Relaxed structures: CuPN2

The amount of Ge in CuPN2 was varied, by putting it in place of one N atom in cells of 40, 16 and 8 atoms. In each cell the atoms and the lattice relaxed.

CuPN2 (I-42d), relaxed in rev-vdW-DF2 (VASP):
{"group": "I-42d", "cell": {"a": 4.463, "c": 7.745}, "sites": [["Cu", "4a", 0, 0, 0], ["N", "8d", 0.168, 0.25, 0.625], ["P", "4b", 0, 0, 0.5]]}

Ge substituting for N in CuPN2 (I-42d), 5% Ge, spin-polarized, relaxed in r2SCAN (our DFT code):
40
Lattice="-0.1116 0.0001 7.7662 -2.3661 -6.7286 3.915 6.9621 -2.2347 -3.9789" pbc="T T T"
P 4.618 -2.326 -1.951
N 5.814 -3.047 -1.058
N 3.475 -1.641 -0.955
P 2.279 -2.277 0
Cu 4.727 -4.187 0.288
N 1.5 -1.13 0.904
N 2.965 -7.878 1.064
N 1.389 -5.662 1.112
N 2.93 -3.351 1.057
Cu 4.519 -6.638 1.606
Cu -0.012 -2.255 1.881
Cu 4.694 -2.048 1.886
P 2.207 -4.504 1.982
N 5.703 -3.72 2.738
N -1.119 -5.29 2.85
N 3.404 -5.225 2.871
N 1.085 -3.767 2.962
P 4.6 -4.48 3.743
P 0.011 -0.054 3.809
P -0.074 -4.529 3.867
Cu 2.216 -2.286 3.918
Cu 2.288 -6.655 4.115
N 5.448 -5.63 4.588
N 3.879 -7.872 4.665
N 3.865 -3.367 4.711
N 0.623 -5.681 4.825
N 0.704 -1.157 4.838
N -0.796 -3.413 4.88
P 4.693 -6.757 5.58
Cu 1.969 -4.272 5.555
P -0.127 -6.783 5.823
P -0.079 -2.243 5.814
N 0.948 -7.558 6.831
N -1.247 -6.038 6.762
Ge 3.36 -5.503 6.754
N 1.019 -2.966 6.794
Cu 4.407 -8.858 7.681
Cu -0.031 -4.552 7.734
P 2.023 -6.795 7.884
Cu -0.131 -6.873 9.755

Ge substituting for N in CuPN2 (I-42d), 5% Ge, spin-polarized, relaxed in PBEsol (our DFT code):
40
Lattice="-0.0994 -0.0002 7.8485 -2.33 -6.653 3.9535 6.8716 -2.2112 -4.0114" pbc="T T T"
P 4.559 -2.302 -1.966
N 5.752 -3.04 -1.067
N 3.44 -1.579 -0.958
P 2.252 -2.241 0.007
Cu 4.703 -4.131 0.308
N 1.451 -1.108 0.921
N 2.967 -7.807 1.061
N 1.356 -5.604 1.115
N 2.935 -3.306 1.071
Cu 4.47 -6.582 1.671
Cu -0.013 -2.235 1.907
Cu 4.619 -2.054 1.895
P 2.184 -4.457 1.998
N 5.642 -3.649 2.803
N -1.115 -5.263 2.89
N 3.365 -5.201 2.906
N 1.064 -3.694 2.974
P 4.548 -4.441 3.799
P -0.077 -4.473 3.906
P 0.021 -0.052 3.854
Cu 2.188 -2.255 3.954
Cu 2.25 -6.612 4.108
N 3.801 -7.795 4.729
N 5.409 -5.576 4.656
N 3.778 -3.341 4.781
N 0.655 -5.607 4.874
N -0.81 -3.367 4.937
N 0.737 -1.14 4.896
Cu 1.954 -4.2 5.58
P 4.624 -6.688 5.661
P -0.109 -6.699 5.886
P -0.07 -2.211 5.885
N -1.214 -5.927 6.839
Ge 3.329 -5.396 6.837
N 0.951 -7.506 6.895
N 1.019 -2.955 6.874
Cu 4.374 -8.772 7.776
Cu -0.009 -4.504 7.811
P 2.024 -6.728 7.955
Cu -0.111 -6.791 9.86

Ge substituting for N in CuPN2 (I-42d), 12.5% Ge, relaxed in r2SCAN (our DFT code):
16
Lattice="-2.8211 -2.3248 3.7734 2.4728 2.294 3.5571 -5.3619 4.6811 0.1829" pbc="T T T"
N -1.825 1.1 0.785
N -3.578 3.342 1.183
P -2.378 -0.048 1.913
P -2.876 4.51 2.11
N -1.068 -0.709 2.641
N -1.607 3.775 2.942
Ge -3.992 1.271 2.993
N -3.978 5.093 3.237
P -0.365 4.595 3.698
P -5.382 4.482 3.948
Cu -2.305 2.32 4.216
N -0.693 1.017 4.69
N -5.014 3.35 5.03
Cu -3.485 0.347 5.235
Cu -2.945 4.908 5.219
Cu -1.368 0.173 6.496

Ge substituting for N in CuPN2 (I-42d), 12.5% Ge, relaxed in PBEsol (our DFT code):
16
Lattice="-2.8301 -2.2962 3.7551 2.4847 2.2702 3.5455 -5.395 4.6418 0.1814" pbc="T T T"
N -1.814 1.087 0.756
N -3.618 3.283 1.191
P -2.388 -0.028 1.922
P -2.891 4.453 2.109
N -1.062 -0.713 2.623
N -1.622 3.701 2.937
Ge -4.012 1.341 2.984
N -3.993 5.07 3.231
P -0.365 4.55 3.661
P -5.405 4.443 3.932
Cu -2.284 2.3 4.242
N -0.709 1.001 4.696
N -5.006 3.299 4.997
Cu -3.533 0.346 5.207
Cu -2.994 4.901 5.168
Cu -1.397 0.187 6.446

Ge substituting for N in CuPN2 (I-42d), 25% Ge, relaxed in r2SCAN (our DFT code):
8
Lattice="0 4.5095 0 -5.6009 0 0.4845 -3.2215 -2.2547 4.155" pbc="T T T"
P -2.927 2.137 0.281
Cu -5.231 0.052 0.817
N -3.645 3.338 1.168
N -2.166 1.083 1.273
Cu -6.181 2.307 2.108
P -2.885 -0.118 2.16
Ge -4.516 1.11 3.298
N -7.317 -0.89 3.54

Ge substituting for N in CuPN2 (I-42d), 25% Ge, relaxed in PBEsol (our DFT code):
8
Lattice="0 4.4441 0 -5.5185 0 0.4325 -3.1373 -2.2221 4.1358" pbc="T T T"
P -2.87 2.092 0.244
Cu -5.147 0.095 0.795
N -2.075 1.024 1.213
N -3.633 3.246 1.179
Cu -6.079 2.317 2.03
P -2.837 -0.13 2.149
Ge -4.422 1.168 3.264
N -7.182 -0.923 3.48

Ge substituting for N in CuPN2 (I-42d), 25% Ge, relaxed in rev-vdW-DF2 (VASP):
8
Lattice="0 4.4599 0 -5.7138 0 0.4643 -3.2724 -2.2299 4.1446" pbc="T T T"
P -2.986 2.105 0.253
Cu -5.292 0.062 0.817
N -2.195 1.031 1.219
N -3.726 3.261 1.201
Cu -6.343 2.292 2.067
P -2.936 -0.125 2.167
Ge -4.597 1.2 3.283
N -7.454 -0.906 3.515
